Relaxed structures: VN

A uniaxial stress strained VN along [1-100]. Positive strain is tensile. The atoms and the rest of the lattice relaxed, so that the only stress is the imposed one.

VN (P-6m2), +1% uniaxial strain along [1-100], relaxed in PBEsol (VASP):
{"group": "Amm2", "cell": {"a": 2.62, "b": 2.705, "c": 4.745}, "sites": [["N", "2a", 0, 0, 0.333], ["V", "2b", 0.5, 0, 0.0003]]}

VN (P-6m2), +2% uniaxial strain along [1-100], relaxed in PBEsol (VASP):
{"group": "Amm2", "cell": {"a": 2.617, "b": 2.698, "c": 4.792}, "sites": [["N", "2a", 0, 0, 0.3328], ["V", "2b", 0.5, 0, 0.0005]]}

VN (P-6m2), +3% uniaxial strain along [1-100], relaxed in PBEsol (VASP):
{"group": "Amm2", "cell": {"a": 2.614, "b": 2.692, "c": 4.839}, "sites": [["N", "2a", 0, 0, 0.3327], ["V", "2b", 0.5, 0, 0.0007]]}

VN (P-6m2), +3% uniaxial strain along [1-100], other dimensions held, relaxed in PBEsol (VASP):
{"group": "Amm2", "cell": {"a": 2.623, "b": 2.713, "c": 4.839}, "sites": [["N", "2a", 0, 0, 0.3329], ["V", "2b", 0.5, 0, 0.0005]]}
